Relaxed structures: Cu8As

Films of Cu8As were cut with (100) or (110) faces. Each has the bulk's composition, and bare surfaces. The in-plane lattice was held at the bulk's, and all atoms relaxed.

Cu8As (I4/mmm), relaxed in PBEsol (Quantum ESPRESSO):
{"group": "I4/mmm", "cell": {"a": 7.641, "c": 3.64}, "sites": [["As", "2a", 0, 0, 0], ["Cu", "8h", 0.1696, 0.1696, 0.5], ["Cu", "8i", 0, 0.3366, 0]]}

The (100) surface of Cu8As (I4/mmm), 7.7 Å film, relaxed in r2SCAN (VASP):
18
Lattice="7.6773 0 0 0 3.6704 0 0 0 19.4271" pbc="T T F"
Cu 2.455 0 6.606
Cu 5.222 0 6.606
Cu 0 0 6.764
As 3.839 1.835 7.279
Cu 1.263 1.835 7.833
Cu 6.414 1.835 7.833
Cu 2.546 0 9.103
Cu 5.132 0 9.103
Cu 0 0 9.207
Cu 3.839 1.835 10.22
Cu 1.293 1.835 10.325
Cu 6.384 1.835 10.325
Cu 2.576 0 11.594
Cu 5.102 0 11.594
As 0 0 12.148
Cu 3.839 1.835 12.663
Cu 1.383 1.835 12.821
Cu 6.294 1.835 12.821

The (100) surface of Cu8As (I4/mmm), 7.7 Å film, relaxed in PBEsol (Quantum ESPRESSO):
18
Lattice="7.6414 0 0 0 3.6389 0 0 0 19.4271" pbc="T T F"
Cu 2.448 0 6.616
Cu 5.194 0 6.616
Cu 0 0 6.737
As 3.821 1.819 7.374
Cu 1.252 1.819 7.829
Cu 6.39 1.819 7.829
Cu 2.537 0 9.111
Cu 5.104 0 9.111
Cu 0 0 9.191
Cu 3.821 1.819 10.236
Cu 1.283 1.819 10.317
Cu 6.358 1.819 10.317
Cu 2.569 0 11.598
Cu 5.072 0 11.598
As 0 0 12.053
Cu 3.821 1.819 12.69
Cu 1.373 1.819 12.811
Cu 6.268 1.819 12.811

The (110) surface of Cu8As (I4/mmm), 10.8 Å film, relaxed in r2SCAN (VASP):
18
Lattice="5.7305 -0.0108 0 -1.1689 3.4793 0 0 0 22.0893" pbc="T T F"
Cu 0 0 6.569
Cu 3.381 1.136 6.587
Cu 1.18 2.333 6.587
As -0.584 1.74 8.279
Cu 1.744 0.586 8.365
Cu 2.817 2.883 8.365
Cu 0 0 10.167
Cu 3.422 1.15 10.164
Cu 1.139 2.319 10.164
Cu 1.724 0.579 11.925
Cu -0.584 1.74 11.922
Cu 2.838 2.889 11.925
Cu 3.402 1.143 13.724
Cu 1.16 2.326 13.724
As 0 0 13.81
Cu 1.765 0.593 15.502
Cu -0.584 1.74 15.52
Cu 2.797 2.876 15.502

The (110) surface of Cu8As (I4/mmm), 10.8 Å film, relaxed in PBEsol (Quantum ESPRESSO):
18
Lattice="5.7014 -0.0039 0 -1.1589 3.4494 0 0 0 22.0893" pbc="T T F"
Cu 0 0 6.561
Cu 3.372 1.133 6.587
Cu 1.171 2.313 6.587
As -0.579 1.725 8.293
Cu 1.738 0.584 8.365
Cu 2.805 2.862 8.365
Cu 0 0 10.169
Cu 3.407 1.145 10.164
Cu 1.136 2.301 10.164
Cu 1.715 0.576 11.925
Cu -0.579 1.725 11.921
Cu 2.827 2.869 11.925
Cu 3.384 1.137 13.724
Cu 1.158 2.308 13.724
As 0 0 13.796
Cu 1.75 0.588 15.502
Cu -0.579 1.725 15.529
Cu 2.792 2.858 15.502
